Relaxed structures: Cs2PoBr6

One point defect at a time was put into Cs2PoBr6: Br vacancy; Po vacancy; Cs interstitial. The perfect cell has 36 atoms. In each cell the atoms and the lattice relaxed.

Cs2PoBr6 (Fm-3m), relaxed in r2SCAN:
{"group": "Fm-3m", "cell": {"a": 11.158}, "sites": [["Br", "24e", 0, 0, 0.2488], ["Cs", "8c", 0.25, 0.25, 0.25], ["Po", "4a", 0, 0, 0]]}

Cs2PoBr6 (Fm-3m), relaxed in PBEsol:
{"group": "Fm-3m", "cell": {"a": 10.968}, "sites": [["Br", "24e", 0, 0, 0.2519], ["Cs", "8c", 0.25, 0.25, 0.25], ["Po", "4a", 0, 0, 0]]}

Cs2PoBr6 (Fm-3m), relaxed in r2SCAN+rVV10:
{"group": "Fm-3m", "cell": {"a": 10.95}, "sites": [["Br", "24e", 0, 0, 0.2527], ["Cs", "8c", 0.25, 0.25, 0.25], ["Po", "4a", 0, 0, 0]]}

A neutral Br vacancy in Cs2PoBr6 (Fm-3m), 36-atom cell, spin-polarized, relaxed in r2SCAN:
{"group": "P4mm", "cell": {"a": 11.214, "c": 11.031}, "sites": [["Br", "1a", 0, 0, 0.2553], ["Br", "1a", 0, 0, 0.753], ["Br", "1b", 0.5, 0.5, 0.2592], ["Br", "2c", 0, 0.5, 0.2519], ["Br", "2c", 0, 0.5, 0.7539], ["Br", "4e", 0, 0.2478, 0.0043], ["Br", "4e", 0, 0.2524, 0.5003], ["Br", "4f", 0.2481, 0.5, 0.5078], ["Br", "4f", 0.2522, 0.5, 0.9827], ["Cs", "4d", 0.2411, 0.2411, 0.7508], ["Cs", "4d", 0.258, 0.258, 0.2479], ["Po", "1a", 0, 0, 0.0072], ["Po", "1b", 0.5, 0.5, 0.9825], ["Po", "2c", 0, 0.5, 0.5037]]}

A neutral Br vacancy in Cs2PoBr6 (Fm-3m), 36-atom cell, spin-polarized, relaxed in PBEsol:
{"group": "P4mm", "cell": {"a": 11.019, "c": 10.837}, "sites": [["Br", "1a", 0, 0, 0.2588], ["Br", "1a", 0, 0, 0.7492], ["Br", "1b", 0.5, 0.5, 0.2625], ["Br", "2c", 0, 0.5, 0.2481], ["Br", "2c", 0, 0.5, 0.757], ["Br", "4e", 0, 0.2492, 0.5005], ["Br", "4e", 0, 0.2507, 0.004], ["Br", "4f", 0.2492, 0.5, 0.9829], ["Br", "4f", 0.2516, 0.5, 0.5073], ["Cs", "4d", 0.2415, 0.2415, 0.7506], ["Cs", "4d", 0.2573, 0.2573, 0.2482], ["Po", "1a", 0, 0, 0.0066], ["Po", "1b", 0.5, 0.5, 0.9841], ["Po", "2c", 0, 0.5, 0.5033]]}

A neutral Br vacancy in Cs2PoBr6 (Fm-3m), 36-atom cell, spin-polarized, relaxed in r2SCAN+rVV10:
{"group": "P4mm", "cell": {"a": 10.999, "c": 10.825}, "sites": [["Br", "1a", 0, 0, 0.2589], ["Br", "1a", 0, 0, 0.7479], ["Br", "1b", 0.5, 0.5, 0.2612], ["Br", "2c", 0, 0.5, 0.2471], ["Br", "2c", 0, 0.5, 0.7578], ["Br", "4e", 0, 0.2486, 0.4992], ["Br", "4e", 0, 0.2518, 0.0036], ["Br", "4f", 0.2482, 0.5, 0.9851], ["Br", "4f", 0.2526, 0.5, 0.5083], ["Cs", "4d", 0.2425, 0.2425, 0.7506], ["Cs", "4d", 0.2568, 0.2568, 0.248], ["Po", "1a", 0, 0, 0.0059], ["Po", "1b", 0.5, 0.5, 0.9814], ["Po", "2c", 0, 0.5, 0.5037]]}

A neutral Po vacancy in Cs2PoBr6 (Fm-3m), 36-atom cell, spin-polarized, relaxed in r2SCAN:
{"group": "Pm-3m", "cell": {"a": 11.013}, "sites": [["Br", "6e", 0, 0, 0.2335], ["Br", "6f", 0.2507, 0.5, 0.5], ["Br", "12h", 0, 0.2477, 0.5], ["Cs", "8g", 0.2452, 0.2452, 0.2452], ["Po", "3c", 0, 0.5, 0.5]]}

A neutral Po vacancy in Cs2PoBr6 (Fm-3m), 36-atom cell, spin-polarized, relaxed in PBEsol:
{"group": "Pm-3m", "cell": {"a": 10.775}, "sites": [["Br", "6e", 0, 0, 0.2336], ["Br", "6f", 0.2548, 0.5, 0.5], ["Br", "12h", 0, 0.2431, 0.5], ["Cs", "8g", 0.244, 0.244, 0.244], ["Po", "3c", 0, 0.5, 0.5]]}

A neutral Po vacancy in Cs2PoBr6 (Fm-3m), 36-atom cell, spin-polarized, relaxed in r2SCAN+rVV10:
{"group": "Pm-3m", "cell": {"a": 10.812}, "sites": [["Br", "6e", 0, 0, 0.2355], ["Br", "6f", 0.2545, 0.5, 0.5], ["Br", "12h", 0, 0.2438, 0.5], ["Cs", "8g", 0.2456, 0.2456, 0.2456], ["Po", "3c", 0, 0.5, 0.5]]}

A neutral Cs interstitial in Cs2PoBr6 (Fm-3m), 36-atom cell, relaxed in r2SCAN:
{"group": "Cmmm", "cell": {"a": 15.663, "b": 16.231, "c": 11.7}, "sites": [["Br", "8n", 0, 0.2554, 0.2603], ["Br", "8o", 0.2441, 0, 0.2389], ["Br", "8p", 0.1223, 0.3769, 0], ["Br", "8p", 0.128, 0.1303, 0], ["Br", "8q", 0.123, 0.3879, 0.5], ["Br", "8q", 0.1428, 0.1564, 0.5], ["Cs", "2d", 0, 0, 0.5], ["Cs", "4k", 0, 0, 0.1788], ["Cs", "4l", 0, 0.5, 0.2495], ["Cs", "8m", 0.25, 0.25, 0.2393], ["Po", "4g", 0.2462, 0.5, 0], ["Po", "4j", 0, 0.2676, 0.5]]}

A neutral Cs interstitial in Cs2PoBr6 (Fm-3m), 36-atom cell, relaxed in PBEsol:
{"group": "Cmmm", "cell": {"a": 15.367, "b": 15.927, "c": 11.537}, "sites": [["Br", "8n", 0, 0.2537, 0.2581], ["Br", "8o", 0.2438, 0, 0.2411], ["Br", "8p", 0.1205, 0.3752, 0], ["Br", "8p", 0.1269, 0.1319, 0], ["Br", "8q", 0.1248, 0.3894, 0.5], ["Br", "8q", 0.1456, 0.1555, 0.5], ["Cs", "2d", 0, 0, 0.5], ["Cs", "4k", 0, 0, 0.1781], ["Cs", "4l", 0, 0.5, 0.2494], ["Cs", "8m", 0.25, 0.25, 0.2406], ["Po", "4g", 0.2463, 0.5, 0], ["Po", "4j", 0, 0.2666, 0.5]]}

A neutral Cs interstitial in Cs2PoBr6 (Fm-3m), 36-atom cell, relaxed in r2SCAN+rVV10:
{"group": "Cmmm", "cell": {"a": 15.426, "b": 15.888, "c": 11.413}, "sites": [["Br", "8n", 0, 0.2522, 0.2548], ["Br", "8o", 0.2442, 0, 0.2445], ["Br", "8p", 0.1205, 0.3748, 0], ["Br", "8p", 0.1273, 0.1329, 0], ["Br", "8q", 0.1243, 0.3885, 0.5], ["Br", "8q", 0.1465, 0.1544, 0.5], ["Cs", "2d", 0, 0, 0.5], ["Cs", "4k", 0, 0, 0.1814], ["Cs", "4l", 0, 0.5, 0.2479], ["Cs", "8m", 0.25, 0.25, 0.2404], ["Po", "4g", 0.2462, 0.5, 0], ["Po", "4j", 0, 0.2655, 0.5]]}
